Relaxed structures: HfMoS4

Biaxial strain was applied to HfMoS4 in the (0001) plane. Positive strain is tensile. The atoms and the rest of the lattice relaxed, so that the only stress is the imposed one.

HfMoS4 (P-6m2), -0.5% biaxial strain in the (0001) plane, relaxed in PBE+D3(BJ) (VASP):
{"group": "P-6m2", "cell": {"a": 3.308, "c": 12.042}, "sites": [["Hf", "1c", "1/3", "2/3", 0], ["Mo", "1b", 0, 0, 0.5], ["S", "2g", 0, 0, 0.1343], ["S", "2h", "1/3", "2/3", 0.3744]]}

HfMoS4 (P-6m2), -1% biaxial strain in the (0001) plane, relaxed in PBE+D3(BJ) (VASP):
{"group": "P-6m2", "cell": {"a": 3.291, "c": 12.059}, "sites": [["Hf", "1c", "1/3", "2/3", 0], ["Mo", "1b", 0, 0, 0.5], ["S", "2g", 0, 0, 0.1346], ["S", "2h", "1/3", "2/3", 0.3741]]}

HfMoS4 (P-6m2), -1.5% biaxial strain in the (0001) plane, relaxed in PBE+D3(BJ) (VASP):
{"group": "P-6m2", "cell": {"a": 3.274, "c": 12.077}, "sites": [["Hf", "1c", "1/3", "2/3", 0], ["Mo", "1b", 0, 0, 0.5], ["S", "2g", 0, 0, 0.1348], ["S", "2h", "1/3", "2/3", 0.3739]]}

HfMoS4 (P-6m2), -1.5% biaxial strain in the (0001) plane, other dimensions held, relaxed in PBE+D3(BJ) (VASP):
{"group": "P-6m2", "cell": {"a": 3.274, "c": 12.025}, "sites": [["Hf", "1c", "1/3", "2/3", 0], ["Mo", "1b", 0, 0, 0.5], ["S", "2g", 0, 0, 0.1353], ["S", "2h", "1/3", "2/3", 0.3734]]}
